Relaxed structures: MoSSe

Biaxial strain was applied to MoSSe in the (0001) plane. Positive strain is tensile. The atoms and the rest of the lattice relaxed, so that the only stress is the imposed one.

MoSSe (P63mc), relaxed in rev-vdW-DF2 (VASP):
{"group": "P6_3mc", "cell": {"a": 3.234, "c": 12.642}, "sites": [["Mo", "2b", "1/3", "2/3", 0.2548], ["S", "2b", "1/3", "2/3", 0.876], ["Se", "2b", "1/3", "2/3", 0.6191]]}

MoSSe (P63mc), -1% biaxial strain in the (0001) plane, relaxed in rev-vdW-DF2 (VASP):
{"group": "P6_3mc", "cell": {"a": 3.201, "c": 12.699}, "sites": [["Mo", "2b", "1/3", "2/3", 0.2548], ["S", "2b", "1/3", "2/3", 0.8764], ["Se", "2b", "1/3", "2/3", 0.6188]]}

MoSSe (P63mc), +1% biaxial strain in the (0001) plane, relaxed in rev-vdW-DF2 (VASP):
{"group": "P6_3mc", "cell": {"a": 3.266, "c": 12.589}, "sites": [["Mo", "2b", "1/3", "2/3", 0.2548], ["S", "2b", "1/3", "2/3", 0.8757], ["Se", "2b", "1/3", "2/3", 0.6195]]}

MoSSe (P63mc), +2% biaxial strain in the (0001) plane, relaxed in rev-vdW-DF2 (VASP):
{"group": "P6_3mc", "cell": {"a": 3.298, "c": 12.533}, "sites": [["Mo", "2b", "1/3", "2/3", 0.2548], ["S", "2b", "1/3", "2/3", 0.8754], ["Se", "2b", "1/3", "2/3", 0.6198]]}

MoSSe (P63mc), +2% biaxial strain in the (0001) plane, other dimensions held, relaxed in rev-vdW-DF2 (VASP):
{"group": "P6_3mc", "cell": {"a": 3.298, "c": 12.642}, "sites": [["Mo", "2b", "1/3", "2/3", 0.2548], ["S", "2b", "1/3", "2/3", 0.8744], ["Se", "2b", "1/3", "2/3", 0.6208]]}
